Relaxed structures: Ta2Ga3

In Ta2Ga3, every Ga atom was replaced by Al or In. Each began in the structure of Ta2Ga3, and the atoms and the lattice relaxed within its symmetry.

Ta2Al3 (P4/m), relaxed in PBEsol:
{"group": "P4/m", "cell": {"a": 6.279, "c": 4.074}, "sites": [["Al", "1a", 0, 0, 0], ["Al", "1d", 0.5, 0.5, 0.5], ["Al", "4j", 0.1892, 0.4001, 0], ["Ta", "4k", 0.1205, 0.6978, 0.5]]}

Ta2Al3 (P4/m), held on the lattice of Ta2Ga3, relaxed in PBEsol:
{"group": "P4/m", "cell": {"a": 6.31, "c": 3.981}, "sites": [["Al", "1a", 0, 0, 0], ["Al", "1d", 0.5, 0.5, 0.5], ["Al", "4j", 0.1889, 0.4002, 0], ["Ta", "4k", 0.1211, 0.6978, 0.5]]}
